Hexagonal Hf9Re4Fe from first principles

The starting structure is Materials Project mp-1194204.

VASP relaxed the atoms and the lattice in PBE, with PBE PAW potentials (Fe_pv, Hf_pv, Re), a 520 eV cutoff, Gaussian smearing of 0.1 eV and 4×4×3 k-points along the computed cell's own vectors. The spins are collinear and spin–orbit coupling is left out, so no moment has an orbital part. An atom's moment is the part within a sphere round it, so the atoms' moments needn't add up to the cell's.

Computing times, on virtual CPUs of a shared Intel Xeon server
Method | k-points | Work | Runs | Total CPU time
PBE (VASP) | 4×4×3 | 1 cell of 28 atoms, relaxed | 3 | 3.8 h
A total includes any relaxation, mostly from another method's geometry, and further runs for band edges, spin states, other properties or references, whose cells and meshes can differ.

The PBE formation energy is against the pure elements, each relaxed by the same method, and has no fitted corrections. In a test on known compounds, such values lay typically 0.05 eV per atom from measured enthalpies, and over 0.18 in one case of ten. It doesn't show whether the crystal is stable against other compounds.

Property | Method and value
Net spin moment of the 28-atom cell | PBE gives 0.00 μB
Formation energy | PBE gives −0.308 eV/atom
Volume | PBE gives 19.17 Å³ per atom

In PBE the state given has no atom with a moment of 0.1 μB or more, and no gap or one of under 0.1 eV. Its spins started with sizes of 3 μB on Fe. The crystal was first relaxed from a start with parallel spins, and one other pattern of signs was then tried at that geometry. That ended with much the same moments as the first. An order that wasn't tried may lie lower. The relaxation kept the symmetry of the atoms and their starting spins. Any distortions of under 0.02 Å were then averaged out.

The crystal is hexagonal (P63/mmc). Its 28-atom cell in fractional coordinates:
a, b, c = 8.553, 8.553, 8.474 Å; α, β, γ = 90°, 90°, 120°
Fe 0.3333 0.6667 0.25
Fe 0.6667 0.3333 0.75
Hf 0.2001 0.7999 0.4411
Hf 0.2001 0.4003 0.4411
Hf 0.5997 0.7999 0.4411
Hf 0.7999 0.2001 0.5589
Hf 0.7999 0.5997 0.5589
Hf 0.4003 0.2001 0.5589
Hf 0.7999 0.2001 0.9411
Hf 0.7999 0.5997 0.9411
Hf 0.4003 0.2001 0.9411
Hf 0.2001 0.7999 0.0589
Hf 0.2001 0.4003 0.0589
Hf 0.5997 0.7999 0.0589
Hf 0.5408 0.4592 0.25
Hf 0.5408 0.0815 0.25
Hf 0.9185 0.4592 0.25
Hf 0.4592 0.5408 0.75
Hf 0.4592 0.9185 0.75
Hf 0.0815 0.5408 0.75
Re 0.8894 0.1106 0.25
Re 0.8894 0.7787 0.25
Re 0.2213 0.1106 0.25
Re 0.1106 0.8894 0.75
Re 0.1106 0.2213 0.75
Re 0.7787 0.8894 0.75
Re 0 0 0.5
Re 0 0 0

Spin moments in μB, in the same order of atoms:
PBE: 0.00 0.00 0.00 0.00 0.00 0.00 0.00 0.00 0.00 0.00 0.00 0.00 0.00 0.00 0.00 0.00 0.00 0.00 0.00 0.00 0.00 0.00 0.00 0.00 0.00 0.00 0.00 0.00